Relaxed structures: AlB2P2As

Biaxial strain was applied to AlB2P2As in the (10-10) plane. Positive strain is tensile. Indices refer to the conventional cell of the ordered crystal (P3m1). The atoms and the rest of the lattice relaxed, so that the only stress is the imposed one.

AlB2P2As (P3m1), +1% biaxial strain in the (10-10) plane, relaxed in PBEsol:
{"group": "Cm", "cell": {"a": 5.76, "b": 3.378, "c": 9.071, "beta": 90.06}, "sites": [["Al", "2a", 0.1653, 0.5, 0.355], ["As", "2a", 0.0014, 0, 0.2057], ["B", "2a", 0.3334, 0, 0.689], ["B", "2a", 0.4993, 0.5, 0.9739], ["P", "2a", 0.1673, 0.5, 0.619], ["P", "2a", 0.3333, 0, 0.9073]]}

AlB2P2As (P3m1), +2% biaxial strain in the (10-10) plane, relaxed in PBEsol:
{"group": "Cm", "cell": {"a": 5.723, "b": 3.411, "c": 9.16, "beta": 90.11}, "sites": [["Al", "2a", 0.3362, 0, 0.6446], ["As", "2a", 0.4969, 0.5, 0.7948], ["B", "2a", 0.0016, 0, 0.0264], ["B", "2a", 0.1666, 0.5, 0.3104], ["P", "2a", 0.1667, 0.5, 0.093], ["P", "2a", 0.332, 0, 0.3807]]}

AlB2P2As (P3m1), +3% biaxial strain in the (10-10) plane, relaxed in PBEsol:
{"group": "Cm", "cell": {"a": 5.689, "b": 3.445, "c": 9.25, "beta": 90.12}, "sites": [["Al", "2a", 0.3381, 0, 0.6442], ["As", "2a", 0.4959, 0.5, 0.7953], ["B", "2a", 0.0022, 0, 0.0269], ["B", "2a", 0.1662, 0.5, 0.3099], ["P", "2a", 0.1666, 0.5, 0.0934], ["P", "2a", 0.3309, 0, 0.3802]]}

AlB2P2As (P3m1), +3% biaxial strain in the (10-10) plane, other dimensions held, relaxed in PBEsol:
{"group": "Cm", "cell": {"a": 5.793, "b": 3.445, "c": 9.25, "beta": 90.0}, "sites": [["Al", "2a", 0.336, 0, 0.3538], ["As", "2a", 0.4971, 0.5, 0.2063], ["B", "2a", 0.0015, 0, 0.9738], ["B", "2a", 0.1664, 0.5, 0.6898], ["P", "2a", 0.1669, 0.5, 0.907], ["P", "2a", 0.3321, 0, 0.6193]]}
